Magnetic moments of BaNi2Cr2O8 (P1)

The starting structure is that of BaNi2V2O8 (R-3), with V replaced by Cr.

VASP relaxed the atoms and the lattice in PBE+U, with PBE PAW potentials (O, Cr_pv, Ni_pv, Ba_sv_GW), a 520 eV cutoff, Gaussian smearing of 0.05 eV, U = 3.7 eV on Cr d, U = 6.2 eV on Ni d and 5×5×5 k-points along the computed cell's own vectors. r2SCAN was run once at that geometry, with no U, from the same starting spins. Its potential for Cr has the 3p shell in the core. The spins are collinear and spin–orbit coupling is left out, so no moment has an orbital part. An atom's moment is the part within a sphere round it, so the atoms' moments needn't add up to the cell's. In a test, such moments on V to Ni lay typically 0.2 to 0.4 μB from measured ordered moments. In a test, a search of spin orders like the one below ended with antiparallel spins for three in four known antiferromagnets, and with parallel ones for seven in eight ferromagnets.

Computing times, on virtual CPUs of a shared server
Method | k-points | Work | Runs | Total CPU time
PBE+U (VASP) | 5×5×5 | 1 cell of 13 atoms, relaxed | 29 | 18 h
r2SCAN (VASP) | 5×5×5 | 1 cell of 13 atoms, fixed geometry | 1 | 64 min
A total includes any relaxation, mostly from another method's geometry, and further runs for band edges, spin states, other properties or references, whose cells and meshes can differ.

The PBE+U formation energy is against the pure elements, each relaxed by the same method but with no U on Cr or Ni. It includes the fitted corrections of Wang et al. (2021) that the Materials Project uses: −0.687 eV for each O, −1.999 eV for each Cr and −2.541 eV for each Ni. In a test on known compounds, such values lay typically 0.05 eV per atom from measured enthalpies, and over 0.18 in one case of ten. It doesn't show whether the crystal is stable against other compounds.

The crystal is triclinic (P1). Its 13-atom cell in JSON:
{"lattice_angstrom": [[5.0614, -0.0049, -0.0023], [-2.5265, -4.3777, 0.0019], [0.0006, 2.9213, -7.5986]], "species": ["O", "O", "O", "O", "O", "O", "O", "O", "Cr", "Cr", "Ni", "Ni", "Ba"], "fractional": [[0.6704, 0.3127, 0.9483], [0.3713, 0.7174, 0.0553], [0.2173, 0.7864, 0.6598], [0.8762, 0.0927, 0.6585], [0.56, 0.4397, 0.6581], [0.7844, 0.2236, 0.3459], [0.125, 0.9073, 0.3454], [0.4311, 0.5577, 0.3426], [0.5758, 0.1533, 0.7286], [0.4252, 0.8519, 0.275], [0.1659, 0.3395, 0.5111], [0.825, 0.6598, 0.4927], [0.0006, 0.0016, 0.002]]}

Spin moments in μB, in the same order of atoms:
PBE+U: −0.05 −0.05 −0.01 0.02 0.01 0.02 0.00 0.00 1.22 1.22 1.78 1.78 0.00
r2SCAN: −0.04 −0.04 0.03 0.05 0.04 0.05 0.03 0.04 1.23 1.22 1.63 1.63 0.00

Net spin moment of the 13-atom cell: PBE+U gives 6.00 μB, r2SCAN gives 6.00 μB
Formation energy: PBE+U gives −1.904 eV/atom
Volume: PBE+U gives 12.96 Å³ per atom

In PBE+U the state given has parallel spins, and a gap at the computed k-points. Its spins started with sizes of 4 μB on Cr and 3 μB on Ni. The crystal was first relaxed from a start with parallel spins, and two other patterns of signs were then tried at that geometry. The first state was taken further. The nearest other had antiparallel spins that cancel, and lay 35 meV per atom of Cr or Ni above it. An order that wasn't tried may lie lower. While the symmetry was kept, the lowest of these states had partly filled d levels and no gap. So it was relaxed again with no symmetry, which lets the d orbitals fill otherwise. That lowered it by 19 meV per atom, and gave the structure and values here. The orders weren't compared again. Any distortions of under 0.02 Å were then averaged out. The crystal started in the space group R-3 and ended in P1. That change may belong to this one state at 0 K, and need not be seen in a sample.